Relaxed structures: ZrRh4Ga3

Biaxial strain was applied to ZrRh4Ga3 in the (0001) plane. Positive strain is tensile. Indices refer to the conventional cell of the ordered crystal (R-3m). On the cubic axes of the simpler crystal in which Ga and Zr aren't told apart, (0001) is of the type {111}. The atoms and the rest of the lattice relaxed, so that the only stress is the imposed one.

ZrRh4Ga3 (R-3m), unstable to distortion according to a learned potential, relaxed in PBEsol (VASP):
{"group": "R-3m", "cell": {"a": 4.34, "c": 21.128}, "sites": [["Ga", "3b", 0, 0, 0.5], ["Ga", "6c", 0, 0, 0.2515], ["Rh", "6c", 0, 0, 0.1282], ["Rh", "6c", 0, 0, 0.3819], ["Zr", "3a", 0, 0, 0]]}

ZrRh4Ga3 (R-3m), -2% biaxial strain in the (0001) plane, relaxed in r2SCAN (VASP):
{"group": "R-3m", "cell": {"a": 4.271, "c": 21.764}, "sites": [["Ga", "3b", 0, 0, 0.5], ["Ga", "6c", 0, 0, 0.2498], ["Rh", "6c", 0, 0, 0.1276], ["Rh", "6c", 0, 0, 0.3834], ["Zr", "3a", 0, 0, 0]]}

ZrRh4Ga3 (R-3m), -2% biaxial strain in the (0001) plane, relaxed in PBEsol (VASP):
{"group": "R-3m", "cell": {"a": 4.253, "c": 21.626}, "sites": [["Ga", "3b", 0, 0, 0.5], ["Ga", "6c", 0, 0, 0.2502], ["Rh", "6c", 0, 0, 0.1276], ["Rh", "6c", 0, 0, 0.383], ["Zr", "3a", 0, 0, 0]]}

ZrRh4Ga3 (R-3m), -1% biaxial strain in the (0001) plane, relaxed in r2SCAN (VASP):
{"group": "R-3m", "cell": {"a": 4.315, "c": 21.489}, "sites": [["Ga", "3b", 0, 0, 0.5], ["Ga", "6c", 0, 0, 0.2505], ["Rh", "6c", 0, 0, 0.1279], ["Rh", "6c", 0, 0, 0.3829], ["Zr", "3a", 0, 0, 0]]}

ZrRh4Ga3 (R-3m), -1% biaxial strain in the (0001) plane, relaxed in PBEsol (VASP):
{"group": "R-3m", "cell": {"a": 4.297, "c": 21.358}, "sites": [["Ga", "3b", 0, 0, 0.5], ["Ga", "6c", 0, 0, 0.2509], ["Rh", "6c", 0, 0, 0.1279], ["Rh", "6c", 0, 0, 0.3825], ["Zr", "3a", 0, 0, 0]]}

ZrRh4Ga3 (R-3m), +1% biaxial strain in the (0001) plane, relaxed in r2SCAN (VASP):
{"group": "R-3m", "cell": {"a": 4.402, "c": 21.055}, "sites": [["Ga", "3b", 0, 0, 0.5], ["Ga", "6c", 0, 0, 0.2517], ["Rh", "6c", 0, 0, 0.1285], ["Rh", "6c", 0, 0, 0.3817], ["Zr", "3a", 0, 0, 0]]}

ZrRh4Ga3 (R-3m), +1% biaxial strain in the (0001) plane, relaxed in PBEsol (VASP):
{"group": "R-3m", "cell": {"a": 4.383, "c": 20.935}, "sites": [["Ga", "3b", 0, 0, 0.5], ["Ga", "6c", 0, 0, 0.252], ["Rh", "6c", 0, 0, 0.1285], ["Rh", "6c", 0, 0, 0.3814], ["Zr", "3a", 0, 0, 0]]}

ZrRh4Ga3 (R-3m), +2% biaxial strain in the (0001) plane, relaxed in r2SCAN (VASP):
{"group": "R-3m", "cell": {"a": 4.445, "c": 20.877}, "sites": [["Ga", "3b", 0, 0, 0.5], ["Ga", "6c", 0, 0, 0.2521], ["Rh", "6c", 0, 0, 0.1287], ["Rh", "6c", 0, 0, 0.3811], ["Zr", "3a", 0, 0, 0]]}

ZrRh4Ga3 (R-3m), +2% biaxial strain in the (0001) plane, relaxed in PBEsol (VASP):
{"group": "R-3m", "cell": {"a": 4.427, "c": 20.766}, "sites": [["Ga", "3b", 0, 0, 0.5], ["Ga", "6c", 0, 0, 0.2524], ["Rh", "6c", 0, 0, 0.1287], ["Rh", "6c", 0, 0, 0.3808], ["Zr", "3a", 0, 0, 0]]}

ZrRh4Ga3 (R-3m), +2% biaxial strain in the (0001) plane, other dimensions held, relaxed in r2SCAN (VASP):
{"group": "R-3m", "cell": {"a": 4.445, "c": 21.26}, "sites": [["Ga", "3b", 0, 0, 0.5], ["Ga", "6c", 0, 0, 0.2517], ["Rh", "6c", 0, 0, 0.1284], ["Rh", "6c", 0, 0, 0.3819], ["Zr", "3a", 0, 0, 0]]}

ZrRh4Ga3 (R-3m), +2% biaxial strain in the (0001) plane, other dimensions held, relaxed in PBEsol (VASP):
{"group": "R-3m", "cell": {"a": 4.427, "c": 21.128}, "sites": [["Ga", "3b", 0, 0, 0.5], ["Ga", "6c", 0, 0, 0.2521], ["Rh", "6c", 0, 0, 0.1284], ["Rh", "6c", 0, 0, 0.3815], ["Zr", "3a", 0, 0, 0]]}
